Relaxed structures: C10H22

In C10H22, every H atom was replaced by F, Cl or Br. Each began in the structure of C10H22, and the atoms and the lattice relaxed within its symmetry.

C10H22 (P-1), relaxed in HSE06+D3(BJ):
{"group": "P-1", "cell": {"a": 4.097, "b": 4.62, "c": 13.392, "alpha": 86.24, "beta": 81.52, "gamma": 75.5}, "sites": [["C", "2i", 0.1883, 0.7483, 0.096], ["C", "2i", 0.2983, 0.5273, 0.1806], ["C", "2i", 0.3224, 0.6773, 0.2759], ["C", "2i", 0.4238, 0.4587, 0.362], ["C", "2i", 0.4507, 0.6091, 0.4568], ["H", "2i", 0.0617, 0.1042, 0.8814], ["H", "2i", 0.0768, 0.8312, 0.3004], ["H", "2i", 0.1205, 0.3839, 0.1984], ["H", "2i", 0.1731, 0.6355, 0.0285], ["H", "2i", 0.207, 0.7659, 0.4811], ["H", "2i", 0.2399, 0.3208, 0.3797], ["H", "2i", 0.3319, 0.6967, 0.6627], ["H", "2i", 0.3639, 0.2543, 0.5609], ["H", "2i", 0.3663, 0.8896, 0.0749], ["H", "2i", 0.4546, 0.6225, 0.8449], ["H", "2i", 0.4954, 0.183, 0.7414]]}

C10F22 (P-1), relaxed in rVV10 (doubtful):
{"group": "P-1", "cell": {"a": 5.011, "b": 5.078, "c": 14.472, "alpha": 84.74, "beta": 86.97, "gamma": 75.26}, "sites": [["C", "2i", 0.2066, 0.7473, 0.1012], ["C", "2i", 0.3076, 0.5406, 0.1872], ["C", "2i", 0.3314, 0.6766, 0.2786], ["C", "2i", 0.4245, 0.4675, 0.3654], ["C", "2i", 0.4535, 0.6049, 0.4566], ["F", "2i", 0.0537, 0.1012, 0.884], ["F", "2i", 0.0795, 0.8447, 0.2988], ["F", "2i", 0.1237, 0.3818, 0.2022], ["F", "2i", 0.2041, 0.7752, 0.4778], ["F", "2i", 0.2087, 0.6022, 0.0271], ["F", "2i", 0.2334, 0.3176, 0.3825], ["F", "2i", 0.3264, 0.7027, 0.6563], ["F", "2i", 0.3555, 0.2451, 0.5606], ["F", "2i", 0.3749, 0.9161, 0.0815], ["F", "2i", 0.4401, 0.6196, 0.8367], ["F", "2i", 0.4804, 0.17, 0.7383]]}

C10F22 (P-1), relaxed in r2SCAN+D3(BJ):
{"group": "P-1", "cell": {"a": 5.053, "b": 5.083, "c": 14.404, "alpha": 84.9, "beta": 86.84, "gamma": 74.77}, "sites": [["C", "2i", 0.2111, 0.7454, 0.1034], ["C", "2i", 0.308, 0.54, 0.1892], ["C", "2i", 0.3325, 0.6759, 0.2801], ["C", "2i", 0.4259, 0.4674, 0.3661], ["C", "2i", 0.4532, 0.6047, 0.457], ["F", "2i", 0.041, 0.0978, 0.8816], ["F", "2i", 0.0858, 0.8426, 0.3006], ["F", "2i", 0.1253, 0.3886, 0.2041], ["F", "2i", 0.2081, 0.7722, 0.4785], ["F", "2i", 0.2083, 0.6007, 0.0309], ["F", "2i", 0.2401, 0.3202, 0.3831], ["F", "2i", 0.3293, 0.7, 0.6558], ["F", "2i", 0.3612, 0.248, 0.5601], ["F", "2i", 0.3812, 0.9039, 0.0829], ["F", "2i", 0.4462, 0.622, 0.8346], ["F", "2i", 0.4836, 0.1748, 0.7372]]}

C10F22 (P-1), relaxed in HSE06+D3(BJ):
{"group": "P-1", "cell": {"a": 5.183, "b": 5.291, "c": 14.543, "alpha": 84.78, "beta": 87.11, "gamma": 74.46}, "sites": [["C", "2i", 0.2131, 0.7433, 0.1068], ["C", "2i", 0.3086, 0.5438, 0.1918], ["C", "2i", 0.3343, 0.6732, 0.282], ["C", "2i", 0.4256, 0.4708, 0.3672], ["C", "2i", 0.4548, 0.6015, 0.4573], ["F", "2i", 0.029, 0.102, 0.8778], ["F", "2i", 0.0959, 0.8343, 0.3022], ["F", "2i", 0.1313, 0.4008, 0.2064], ["F", "2i", 0.2041, 0.6065, 0.0357], ["F", "2i", 0.2186, 0.7648, 0.4782], ["F", "2i", 0.2444, 0.333, 0.3839], ["F", "2i", 0.3382, 0.6918, 0.6541], ["F", "2i", 0.3636, 0.2613, 0.5594], ["F", "2i", 0.3812, 0.8899, 0.0858], ["F", "2i", 0.4537, 0.6125, 0.8316], ["F", "2i", 0.4869, 0.1862, 0.7348]]}
